Co3Ag3Sn2 (P-4m2)

This crystal was built from Co3Cu3Sn2 (Pm; itself made from Cu3Sn by substitution) by replacing Cu by Ag.

Structure relaxed by PBEsol in a DFT program. Also run on that structure: the hybrid HSE06 and the hybrid HISS. Relaxed separately: r2SCAN.

Computing times, on virtual CPUs of a shared AMD EPYC server
Method | k-points | One run
PBEsol | 8×8×7 | 2.6 min on 2 CPUs
r2SCAN | 8×8×7 | 3.5 min on 2 CPUs
HSE06 | 7×7×6 | 4.1 min on 12 CPUs
HISS | 7×7×6 | 4.9 min on 12 CPUs
PBEsol+DMFT (w2dynamics) | 8×8×6 | not given
One run is the wall time to compute the 8-atom cell from scratch, at fixed geometry with those k-points, plus any analysis of its bands, orbitals and charges, which differs between methods. DMFT's k-points and times are for primitive cells, which can have fewer atoms, and one run covers its bands and all the iterations of its loop.

The cell's proportions changed by 31% as it relaxed. HSE06 tends to make a metal's bands too wide and its moments too large, so a GGA is often nearer to measurement. HISS tends to make a metal's bands too wide and its moments too large, so a GGA is often nearer to measurement. HISS is a doubly range-separated hybrid on PBE, with exact exchange only at middle range. The density of states is a broadened average over interpolated bands, and can be 20% or more from the value at the Fermi level itself. Bulk Co3Ag3Sn2 was computed with parallel spins. At its relaxed geometry under PBEsol, the lower of two antiparallel starts ends within 15 meV per magnetic atom, so the true order is left open.

Formation energy (eV/atom): PBEsol gives 0.169
Spin moment per atom (μB): PBEsol gives 0.06, HSE06 gives 0.65, r2SCAN gives 0.62, HISS gives 0.68
Volume per atom (Å³): PBEsol gives 14.92
Density of states at E_F (states/eV per atom): PBEsol gives 0.68, HSE06 gives 0.21, r2SCAN gives 0.36, HISS gives 0.20

It has no band gap in PBEsol, and the states at the Fermi level are mainly Co d. It has none in HSE06 or HISS either. The machine-learned potential MACE-MPA-0 has no result, as it relaxes the crystal to another structure. Dynamical mean-field theory (PBEsol+DMFT in w2dynamics; U = 7.3 eV and J = 0.88 eV on Co d) describes the paramagnet at 600 K. Such results depend on U and J. The paramagnet is a Fermi liquid. It has a mass enhancement of 2.0 and unscreened d moments of up to 0.8 μB.

In PBEsol it is unstable against its elements.

data_Co3Ag3Sn2
_symmetry_space_group_name_H-M 'P-4m2'
_symmetry_Int_Tables_number 115
_cell_length_a 4.155
_cell_length_b 4.155
_cell_length_c 6.914
_cell_angle_alpha 90
_cell_angle_beta 90
_cell_angle_gamma 90
loop_
_atom_site_label
_atom_site_fract_x
_atom_site_fract_y
_atom_site_fract_z
Co1 0 0 0
Co2 0 0 0.5
Co3 0.5 0.5 0.5
Ag1 0.5 0 0.2576
Ag2 0.5 0.5 0
Sn1 0 0.5 0.2747